Relaxed structures: Mg4Ta2O9

Biaxial strain was applied to Mg4Ta2O9 in the (11-20) plane. Positive strain is tensile. The atoms and the rest of the lattice relaxed, so that the only stress is the imposed one.

Mg4Ta2O9 (P-3c1), relaxed in r2SCAN (VASP):
{"group": "P-3c1", "cell": {"a": 5.151, "c": 14.025}, "sites": [["Mg", "4d", "1/3", "2/3", 0.0161], ["Mg", "4d", "1/3", "2/3", 0.3097], ["O", "6f", 0, 0.2894, 0.25], ["O", "12g", 0.0288, 0.3479, 0.9156], ["Ta", "4c", 0, 0, 0.1425]]}

Mg4Ta2O9 (P-3c1), -2.4% biaxial strain in the (11-20) plane, relaxed in r2SCAN (VASP):
{"group": "C2/c", "cell": {"a": 8.708, "b": 5.24, "c": 13.689, "beta": 90.0}, "sites": [["Mg", "8f", 0.1637, 0.4987, 0.1905], ["Mg", "8f", 0.1671, 0.498, 0.9833], ["O", "4e", 0, 0.2836, 0.75], ["O", "8f", 0.0137, 0.3349, 0.0847], ["O", "8f", 0.1471, 0.1454, 0.2497], ["O", "8f", 0.1612, 0.1909, 0.5836], ["O", "8f", 0.1754, 0.1464, 0.9162], ["Ta", "8f", 0.0016, 0.0024, 0.1412]]}

Mg4Ta2O9 (P-3c1), -2.4% biaxial strain in the (11-20) plane, relaxed in PBEsol (VASP):
{"group": "C2/c", "cell": {"a": 8.722, "b": 5.251, "c": 13.677, "beta": 90.0}, "sites": [["Mg", "8f", 0.1637, 0.4984, 0.1909], ["Mg", "8f", 0.1672, 0.4979, 0.9827], ["O", "4e", 0, 0.2825, 0.75], ["O", "8f", 0.0139, 0.3341, 0.0847], ["O", "8f", 0.1466, 0.1447, 0.2497], ["O", "8f", 0.1608, 0.1916, 0.5837], ["O", "8f", 0.1754, 0.1462, 0.916], ["Ta", "8f", 0.0016, 0.0022, 0.1414]]}

Mg4Ta2O9 (P-3c1), -1.2% biaxial strain in the (11-20) plane, relaxed in r2SCAN (VASP):
{"group": "C2/c", "cell": {"a": 8.815, "b": 5.195, "c": 13.858, "beta": 90.0}, "sites": [["Mg", "8f", 0.1652, 0.4993, 0.1904], ["Mg", "8f", 0.1669, 0.499, 0.9836], ["O", "4e", 0, 0.2866, 0.75], ["O", "8f", 0.0141, 0.3341, 0.0845], ["O", "8f", 0.1458, 0.1451, 0.2498], ["O", "8f", 0.1604, 0.1896, 0.584], ["O", "8f", 0.1747, 0.1457, 0.9159], ["Ta", "8f", 0.0008, 0.0012, 0.1419]]}

Mg4Ta2O9 (P-3c1), -1.2% biaxial strain in the (11-20) plane, relaxed in PBEsol (VASP):
{"group": "C2/c", "cell": {"a": 8.829, "b": 5.205, "c": 13.845, "beta": 90.0}, "sites": [["Mg", "8f", 0.1652, 0.4992, 0.1907], ["Mg", "8f", 0.167, 0.499, 0.9831], ["O", "4e", 0, 0.2855, 0.75], ["O", "8f", 0.0143, 0.3336, 0.0846], ["O", "8f", 0.1454, 0.1445, 0.2498], ["O", "8f", 0.16, 0.19, 0.5841], ["O", "8f", 0.1747, 0.1453, 0.9157], ["Ta", "8f", 0.0008, 0.0011, 0.1421]]}

Mg4Ta2O9 (P-3c1), +1.2% biaxial strain in the (11-20) plane, relaxed in r2SCAN (VASP):
{"group": "C2/c", "cell": {"a": 9.029, "b": 5.108, "c": 14.194, "beta": 90.0}, "sites": [["Mg", "8f", 0.1662, 0.4991, 0.9843], ["Mg", "8f", 0.1681, 0.4993, 0.1904], ["O", "4e", 0, 0.292, 0.25], ["O", "8f", 0.0146, 0.3329, 0.5844], ["O", "8f", 0.1436, 0.1443, 0.7502], ["O", "8f", 0.1587, 0.1873, 0.0849], ["O", "8f", 0.1731, 0.1448, 0.4152], ["Ta", "8f", 0.0008, 0.0012, 0.3569]]}

Mg4Ta2O9 (P-3c1), +1.2% biaxial strain in the (11-20) plane, relaxed in PBEsol (VASP):
{"group": "C2/c", "cell": {"a": 9.043, "b": 5.114, "c": 14.181, "beta": 90.0}, "sites": [["Mg", "8f", 0.1661, 0.499, 0.9837], ["Mg", "8f", 0.1681, 0.4991, 0.1905], ["O", "4e", 0, 0.291, 0.25], ["O", "8f", 0.0149, 0.3327, 0.5846], ["O", "8f", 0.143, 0.1439, 0.7502], ["O", "8f", 0.1584, 0.1873, 0.085], ["O", "8f", 0.173, 0.1439, 0.4151], ["Ta", "8f", 0.0008, 0.0011, 0.3566]]}

Mg4Ta2O9 (P-3c1), +2.4% biaxial strain in the (11-20) plane, relaxed in r2SCAN (VASP):
{"group": "C2/c", "cell": {"a": 9.137, "b": 5.066, "c": 14.362, "beta": 90.0}, "sites": [["Mg", "8f", 0.1655, 0.4982, 0.9846], ["Mg", "8f", 0.1695, 0.4985, 0.1904], ["O", "4e", 0, 0.2944, 0.25], ["O", "8f", 0.0147, 0.3323, 0.5845], ["O", "8f", 0.1425, 0.144, 0.7504], ["O", "8f", 0.1577, 0.1865, 0.0855], ["O", "8f", 0.1722, 0.1445, 0.4149], ["Ta", "8f", 0.0016, 0.0024, 0.3563]]}

Mg4Ta2O9 (P-3c1), +2.4% biaxial strain in the (11-20) plane, relaxed in PBEsol (VASP):
{"group": "C2/c", "cell": {"a": 9.15, "b": 5.07, "c": 14.349, "beta": 90.0}, "sites": [["Mg", "8f", 0.1654, 0.4981, 0.9841], ["Mg", "8f", 0.1696, 0.4983, 0.1905], ["O", "4e", 0, 0.2936, 0.25], ["O", "8f", 0.0151, 0.3322, 0.5846], ["O", "8f", 0.142, 0.1436, 0.7504], ["O", "8f", 0.1575, 0.1863, 0.0856], ["O", "8f", 0.1721, 0.1436, 0.4148], ["Ta", "8f", 0.0015, 0.0023, 0.356]]}

Mg4Ta2O9 (P-3c1), +2.4% biaxial strain in the (11-20) plane, other dimensions held, relaxed in r2SCAN (VASP):
{"group": "C2/c", "cell": {"a": 9.137, "b": 5.151, "c": 14.362, "beta": 90.0}, "sites": [["Mg", "8f", 0.166, 0.499, 0.9843], ["Mg", "8f", 0.1683, 0.4994, 0.1909], ["O", "4e", 0, 0.2908, 0.25], ["O", "8f", 0.0148, 0.3298, 0.5848], ["O", "8f", 0.1426, 0.1433, 0.7502], ["O", "8f", 0.157, 0.1869, 0.0854], ["O", "8f", 0.1717, 0.1436, 0.4148], ["Ta", "8f", 0.0009, 0.0017, 0.3564]]}

Mg4Ta2O9 (P-3c1), +2.4% biaxial strain in the (11-20) plane, other dimensions held, relaxed in PBEsol (VASP):
{"group": "C2/c", "cell": {"a": 9.15, "b": 5.159, "c": 14.349, "beta": 90.0}, "sites": [["Mg", "8f", 0.1659, 0.4989, 0.9837], ["Mg", "8f", 0.1683, 0.4993, 0.191], ["O", "4e", 0, 0.2897, 0.25], ["O", "8f", 0.0152, 0.3295, 0.5849], ["O", "8f", 0.142, 0.1429, 0.7502], ["O", "8f", 0.1567, 0.1869, 0.0855], ["O", "8f", 0.1715, 0.1427, 0.4147], ["Ta", "8f", 0.0008, 0.0016, 0.3561]]}
